Relaxed structures: Cd2HgSeTe2

One point defect at a time was put into Cd2HgSeTe2: Hg-on-Se antisite; Te vacancy (next to 3 Cd and 1 Hg); Cd-on-Hg antisite. The perfect cell has 24 atoms. Its lattice was held, and the atoms relaxed.

Cd2HgSeTe2 (P3m1), relaxed in PBE (CP2K):
{"group": "P3m1", "cell": {"a": 4.617, "c": 11.289}, "sites": [["Cd", "1b", "1/3", "2/3", 0.3478], ["Cd", "1c", "2/3", "1/3", 0.6531], ["Hg", "1a", 0, 0, 0.9988], ["Se", "1c", "2/3", "1/3", 0.4144], ["Te", "1a", 0, 0, 0.7442], ["Te", "1b", "1/3", "2/3", 0.0917]]}

A neutral Hg-on-Se antisite in Cd2HgSeTe2 (P3m1), 24-atom cell, relaxed in PBEsol (VASP):
{"group": "P3m1", "cell": {"a": 9.016, "c": 11.012}, "sites": [["Cd", "1b", "1/3", "2/3", 0.319], ["Cd", "1c", "2/3", "1/3", 0.6598], ["Cd", "3d", 0.1593, 0.3185, 0.6505], ["Cd", "3d", 0.3309, 0.1654, 0.3509], ["Hg", "1a", 0, 0, 0.0054], ["Hg", "1b", "1/3", "2/3", 0.5838], ["Hg", "3d", 0.0035, 0.5018, 0.9986], ["Se", "3d", 0.3372, 0.1686, 0.5889], ["Te", "1a", 0, 0, 0.2607], ["Te", "1c", "2/3", "1/3", 0.9145], ["Te", "3d", 0.1656, 0.3311, 0.9075], ["Te", "3d", 0.5033, 0.0066, 0.2558]]}

A neutral Hg-on-Se antisite in Cd2HgSeTe2 (P3m1), 24-atom cell, relaxed in PBE (CP2K):
{"group": "P3m1", "cell": {"a": 9.233, "c": 11.289}, "sites": [["Cd", "1b", "1/3", "2/3", 0.3116], ["Cd", "1c", "2/3", "1/3", 0.659], ["Cd", "3d", 0.159, 0.318, 0.6511], ["Cd", "3d", 0.3309, 0.1655, 0.3524], ["Hg", "1a", 0, 0, 0.0087], ["Hg", "1b", "1/3", "2/3", 0.5835], ["Hg", "3d", 0.0034, 0.5017, 0.9972], ["Se", "3d", 0.3369, 0.1685, 0.589], ["Te", "1a", 0, 0, 0.2631], ["Te", "1c", "2/3", "1/3", 0.9133], ["Te", "3d", 0.1649, 0.3297, 0.9087], ["Te", "3d", 0.5039, 0.0079, 0.2552]]}

A neutral Te vacancy (next to 3 Cd and 1 Hg) in Cd2HgSeTe2 (P3m1), 24-atom cell, relaxed in PBEsol (VASP):
{"group": "P3m1", "cell": {"a": 9.016, "c": 11.012}, "sites": [["Cd", "1a", 0, 0, 0.6514], ["Cd", "1c", "2/3", "1/3", 0.3547], ["Cd", "3d", 0.0019, 0.501, 0.6606], ["Cd", "3d", 0.1436, 0.2871, 0.3427], ["Hg", "1b", "1/3", "2/3", 0.2039], ["Hg", "3d", 0.3607, 0.1804, 0.9495], ["Se", "1c", "2/3", "1/3", 0.5933], ["Se", "3d", 0.1682, 0.3363, 0.5772], ["Te", "1a", 0, 0, 0.9037], ["Te", "3d", 0.0462, 0.5231, 0.9152], ["Te", "3d", 0.346, 0.173, 0.2338]]}

A neutral Te vacancy (next to 3 Cd and 1 Hg) in Cd2HgSeTe2 (P3m1), 24-atom cell, relaxed in PBE (CP2K):
{"group": "P3m1", "cell": {"a": 9.233, "c": 11.289}, "sites": [["Cd", "1b", "1/3", "2/3", 0.3531], ["Cd", "1c", "2/3", "1/3", 0.6547], ["Cd", "3d", 0.1665, 0.3329, 0.6572], ["Cd", "3d", 0.3868, 0.1934, 0.347], ["Hg", "1a", 0, 0, 0.2325], ["Hg", "3d", 0.0291, 0.5145, 0.9415], ["Se", "1b", "1/3", "2/3", 0.59], ["Se", "3d", 0.3319, 0.1659, 0.5785], ["Te", "1c", "2/3", "1/3", 0.905], ["Te", "3d", 0.0108, 0.5054, 0.2354], ["Te", "3d", 0.1447, 0.2894, 0.9101]]}

A neutral Cd-on-Hg antisite in Cd2HgSeTe2 (P3m1), 24-atom cell, relaxed in PBEsol (VASP):
{"group": "P3m1", "cell": {"a": 9.016, "c": 11.012}, "sites": [["Cd", "1a", 0, 0, 0.0015], ["Cd", "1b", "1/3", "2/3", 0.3464], ["Cd", "1c", "2/3", "1/3", 0.6523], ["Cd", "3d", 0.1667, 0.3334, 0.6525], ["Cd", "3d", 0.3333, 0.1666, 0.3464], ["Hg", "3d", 0.0002, 0.5001, 0.0009], ["Se", "1b", "1/3", "2/3", 0.5861], ["Se", "3d", 0.3333, 0.1667, 0.5861], ["Te", "1a", 0, 0, 0.2553], ["Te", "1c", "2/3", "1/3", 0.9085], ["Te", "3d", 0, 0.5, 0.2555], ["Te", "3d", 0.1662, 0.3323, 0.9086]]}

A neutral Cd-on-Hg antisite in Cd2HgSeTe2 (P3m1), 24-atom cell, relaxed in PBE (CP2K):
{"group": "P3m1", "cell": {"a": 9.233, "c": 11.289}, "sites": [["Cd", "1a", 0, 0, 0.0009], ["Cd", "1b", "1/3", "2/3", 0.3471], ["Cd", "1c", "2/3", "1/3", 0.6521], ["Cd", "3d", 0.1666, 0.3333, 0.6524], ["Cd", "3d", 0.333, 0.1665, 0.3469], ["Hg", "3d", 0.0002, 0.5001, 0.0012], ["Se", "1b", "1/3", "2/3", 0.5858], ["Se", "3d", 0.3333, 0.1666, 0.5854], ["Te", "1a", 0, 0, 0.255], ["Te", "1c", "2/3", "1/3", 0.9083], ["Te", "3d", 0, 0.5, 0.2559], ["Te", "3d", 0.1662, 0.3324, 0.9085]]}
